Tetragonal La2AgZn from first principles

This crystal was derived from La2PdZn (P4/mmm; itself made from CuZn by substitution) by replacing Pd by Ag.

How was it computed?
VASP relaxed the cell in PBE, with PBE PAW potentials (Zn, Ag, La), a 450 eV cutoff, Gaussian smearing of 0.1 eV. That geometry also served for SCAN (VASP). A copy was also relaxed with the machine-learned potential PET-OMat-S.

Computing times, on virtual CPUs of a shared server
Method | k-points | One run
PBE (VASP) | 10×10×5 | 3.3 min on 1 CPU
SCAN (VASP) | 10×10×5 | 19 min on 2 CPUs
PET-OMat-S | n/a | under 1 s on 1 CPU
One run is the wall time to compute the 4-atom cell from scratch, at fixed geometry with those k-points, plus any analysis of its bands, orbitals and charges, which differs between methods.

The density of states is a broadened average over interpolated bands, and can be 20% or more from the value at the Fermi level itself. The Fermi velocity is from interpolated bands, which at times puts it 10 to 20% too low.

What does the calculation predict?
Property | Method and value
Formation energy (eV/atom) | PBE gives −0.298, PET-OMat-S gives −0.306
Volume per atom (Å³) | PBE gives 27.34, PET-OMat-S gives 27.30
Bulk modulus (GPa) | PET-OMat-S gives 45
Density of states at E_F (states/eV per atom) | PBE gives 1.07, SCAN gives 0.89
Mean Fermi velocity (10⁵ m/s) | PBE gives 3.0, SCAN gives 3.3

It has no band gap in PBE, and the states at the Fermi level are mainly La d.

What is known of its stability?
At 0 K, PET-OMat-S finds no imaginary vibration in a supercell of 16 atoms.

Where are the atoms?
The crystal is tetragonal (P4/mmm). Its primitive cell in JSON:
{"lattice_angstrom": [[3.8139, 0.0, 0.0], [0.0, 3.8139, 0.0], [0.0, 0.0, 7.519]], "species": ["Zn", "Ag", "La", "La"], "fractional": [[0.5, 0.5, 0.5], [0.5, 0.5, 0.0], [0.0, 0.0, 0.7419], [0.0, 0.0, 0.2581]]}